Relaxed structures: ZnBi2Se4

Sheets with different numbers of (0001) layers were taken from layered ZnBi2Se4, stacked as in the bulk. Indices refer to the conventional cell of the ordered crystal (R-3m). Each sheet stands free in vacuum, and its atoms and in-plane lattice relaxed.

ZnBi2Se4 (R-3m), relaxed in PBE+D3(BJ) (VASP):
{"group": "R-3m", "cell": {"a": 4.044, "c": 37.522}, "sites": [["Bi", "6c", 0, 0, 0.423], ["Se", "6c", 0, 0, 0.1326], ["Se", "6c", 0, 0, 0.297], ["Zn", "3a", 0, 0, 0]]}
